Tetragonal Ba2Pb4HfO8 from first principles

This crystal was derived from Ba6HfO8 (Fm-3m) by replacing 66.7% of the Ba by Pb in an ordered pattern.

The geometry is from HSE06 (VASP, 520 eV cutoff) under symmetry constraints. Values from r2SCAN (VASP) and the machine-learned potential SevenNet-0 follow a separate relaxation.

Computing times, on virtual CPUs of a shared Intel Xeon server
Method | k-points | One run
HSE06 (VASP) | 2×2×2 | 5.5 min on 12 CPUs
r2SCAN (VASP) | 4×4×4 | 4.2 min on 4 CPUs
r2SCAN+rVV10 (VASP) | 4×4×4 | 8.2 min on 2 CPUs
HLE17 (VASP) | 4×4×4 | 9.3 min on 2 CPUs
SevenNet-0 | n/a | under 1 s on 1 CPU
One run is the wall time to compute the 15-atom cell from scratch, at fixed geometry with those k-points, plus any analysis of its bands, orbitals and charges, which differs between methods. Semilocal runs correct the energies, forces and stresses of HSE06 (VASP) for a coarse k-mesh, and a single run's time leaves them out.

A machine-learned potential finds that this structure, once disturbed, distorts and gains at least 93 meV per atom. Spin-orbit coupling is left out of the properties listed below, though the crystal holds Pb. The HSE06 k-mesh is coarse, which can put its gap about 0.05 eV off.

Property | HSE06 | r2SCAN | SevenNet-0
Band gap (eV) | 1.80 | 1.24 | n/a
Formation energy (eV/atom) | −1.910 | −2.106 | −1.916
Volume per atom (Å³) | 18.83 | 18.93 | 19.59
Bulk modulus (GPa) | n/a | n/a | 83
Harmonic-mean electron mass (m_e) | n/a | 0.441 | n/a
Harmonic-mean hole mass (m_e) | n/a | 0.37 | n/a

In HSE06 the gap is direct; the valence edge is mainly O p and Pb s; the conduction edge is mainly Pb p and O p.

At 0 K, SevenNet-0 finds it unstable, with imaginary vibration at the zone centre (down to 246i cm⁻¹).

The crystal is tetragonal (I4/mmm). Its primitive cell in POSCAR format:
Ba2Pb4HfO8
1.0
0 5.1963 5.1963
5.2305 0 5.1963
5.2305 5.1963 0
O Ba Pb Hf
8 2 4 1
Direct
0.25 0.25 0.25
0.75 0.75 0.75
0.7948 0.2052 0.2052
0.2052 0.7948 0.7948
0.2024 0.7976 0.2024
0.7976 0.2024 0.7976
0.2024 0.2024 0.7976
0.7976 0.7976 0.2024
0.5 0 0
0 0.5 0.5
0.5 0 0.5
0 0.5 0
0.5 0.5 0
0 0 0.5
0 0 0